Relaxed structures: HfSi

In HfSi, a fraction x of the Si atoms was replaced by Ge. Every composition used one cell of 8 atoms with 4 of these sites, and the atoms and the lattice relaxed.

HfSi (Pnma), relaxed in AM05 (VASP):
{"group": "Pnma", "cell": {"a": 6.81, "b": 3.755, "c": 5.195}, "sites": [["Hf", "4c", 0.1755, 0.25, 0.1262], ["Si", "4c", 0.0428, 0.25, 0.6395]]}

HfSi (Pnma), relaxed in OFR2 (VASP):
{"group": "Pnma", "cell": {"a": 6.831, "b": 3.763, "c": 5.2}, "sites": [["Hf", "4c", 0.1757, 0.25, 0.1262], ["Si", "4c", 0.0432, 0.25, 0.6401]]}

HfSi (Pnma), relaxed in HISS (our DFT code):
{"group": "Pnma", "cell": {"a": 6.858, "b": 3.756, "c": 5.222}, "sites": [["Hf", "4c", 0.1749, 0.25, 0.1251], ["Si", "4c", 0.0432, 0.25, 0.6396]]}

Hf4Si3Ge (Pm), relaxed in PBEsol (our DFT code):
{"group": "Pm", "cell": {"a": 5.226, "b": 3.784, "c": 6.856, "beta": 90.06}, "sites": [["Ge", "1a", 0.3521, 0, 0.0457], ["Hf", "1a", 0.6268, 0, 0.6734], ["Hf", "1a", 0.8684, 0, 0.1788], ["Hf", "1b", 0.1273, 0.5, 0.8187], ["Hf", "1b", 0.3753, 0.5, 0.3304], ["Si", "1a", 0.1392, 0, 0.5424], ["Si", "1b", 0.6497, 0.5, 0.9535], ["Si", "1b", 0.8613, 0.5, 0.457]]}

Hf4Si3Ge (Pm), relaxed in AM05 (VASP):
{"group": "Pm", "cell": {"a": 5.222, "b": 3.782, "c": 6.843, "beta": 90.05}, "sites": [["Ge", "1a", 0.3518, 0, 0.0456], ["Hf", "1a", 0.6267, 0, 0.6732], ["Hf", "1a", 0.8682, 0, 0.1791], ["Hf", "1b", 0.1273, 0.5, 0.8184], ["Hf", "1b", 0.3756, 0.5, 0.3306], ["Si", "1a", 0.1386, 0, 0.542], ["Si", "1b", 0.6496, 0.5, 0.9536], ["Si", "1b", 0.8621, 0.5, 0.4574]]}

Hf2SiGe (Pmn21), relaxed in PBEsol (our DFT code):
{"group": "Pmn2_1", "cell": {"a": 3.815, "b": 6.877, "c": 5.252}, "sites": [["Ge", "2a", 0, 0.7044, 0.6465], ["Hf", "2a", 0, 0.0709, 0.3721], ["Hf", "2a", 0, 0.5772, 0.1302], ["Si", "2a", 0, 0.204, 0.8511]]}

Hf2SiGe (Pmn21), relaxed in AM05 (VASP):
{"group": "Pmn2_1", "cell": {"a": 3.817, "b": 6.863, "c": 5.25}, "sites": [["Ge", "2a", 0, 0.7046, 0.6466], ["Hf", "2a", 0, 0.0708, 0.372], ["Hf", "2a", 0, 0.5773, 0.1303], ["Si", "2a", 0, 0.2043, 0.8512]]}

Hf2SiGe (Pmn21), relaxed in OFR2 (VASP):
{"group": "Pmn2_1", "cell": {"a": 3.818, "b": 6.884, "c": 5.249}, "sites": [["Ge", "2a", 0, 0.7044, 0.6466], ["Hf", "2a", 0, 0.0705, 0.3722], ["Hf", "2a", 0, 0.5773, 0.1303], ["Si", "2a", 0, 0.204, 0.8509]]}

Hf2SiGe (Pmn21), relaxed in HSE06 (our DFT code):
{"group": "Pmn2_1", "cell": {"a": 3.829, "b": 6.935, "c": 5.294}, "sites": [["Ge", "2a", 0, 0.704, 0.6457], ["Hf", "2a", 0, 0.0714, 0.3734], ["Hf", "2a", 0, 0.5784, 0.1295], ["Si", "2a", 0, 0.2033, 0.8514]]}

Hf2SiGe (Pmn21), relaxed in HISS (our DFT code):
{"group": "Pmn2_1", "cell": {"a": 3.812, "b": 6.914, "c": 5.274}, "sites": [["Ge", "2a", 0, 0.7041, 0.6449], ["Hf", "2a", 0, 0.0715, 0.374], ["Hf", "2a", 0, 0.5786, 0.1289], ["Si", "2a", 0, 0.2034, 0.8522]]}

Hf4SiGe3 (Pm), relaxed in PBEsol (our DFT code):
{"group": "Pm", "cell": {"a": 5.273, "b": 3.855, "c": 6.894, "beta": 90.17}, "sites": [["Ge", "1a", 0.3442, 0, 0.0488], ["Ge", "1b", 0.6577, 0.5, 0.9513], ["Ge", "1b", 0.8536, 0.5, 0.4555], ["Hf", "1a", 0.6265, 0, 0.6739], ["Hf", "1a", 0.8671, 0, 0.1793], ["Hf", "1b", 0.1357, 0.5, 0.8171], ["Hf", "1b", 0.3682, 0.5, 0.329], ["Si", "1a", 0.1471, 0, 0.5451]]}

Hf4SiGe3 (Pm), relaxed in AM05 (VASP):
{"group": "Pm", "cell": {"a": 5.272, "b": 3.857, "c": 6.882, "beta": 90.16}, "sites": [["Ge", "1a", 0.3441, 0, 0.0486], ["Ge", "1b", 0.6581, 0.5, 0.9515], ["Ge", "1b", 0.8535, 0.5, 0.4558], ["Hf", "1a", 0.6263, 0, 0.6737], ["Hf", "1a", 0.8672, 0, 0.1795], ["Hf", "1b", 0.136, 0.5, 0.8168], ["Hf", "1b", 0.3681, 0.5, 0.3292], ["Si", "1a", 0.1468, 0, 0.5448]]}

HfGe (Pnma), relaxed in AM05 (VASP):
{"group": "Pnma", "cell": {"a": 6.885, "b": 3.906, "c": 5.296}, "sites": [["Ge", "4c", 0.0474, 0.25, 0.6566], ["Hf", "4c", 0.1778, 0.25, 0.1349]]}

HfGe (Pnma), relaxed in OFR2 (VASP):
{"group": "Pnma", "cell": {"a": 6.902, "b": 3.909, "c": 5.286}, "sites": [["Ge", "4c", 0.0473, 0.25, 0.6586], ["Hf", "4c", 0.179, 0.25, 0.1361]]}

HfGe (Pnma), relaxed in HISS (our DFT code):
{"group": "Pnma", "cell": {"a": 6.953, "b": 3.886, "c": 5.324}, "sites": [["Ge", "4c", 0.0489, 0.25, 0.6543], ["Hf", "4c", 0.1761, 0.25, 0.1324]]}
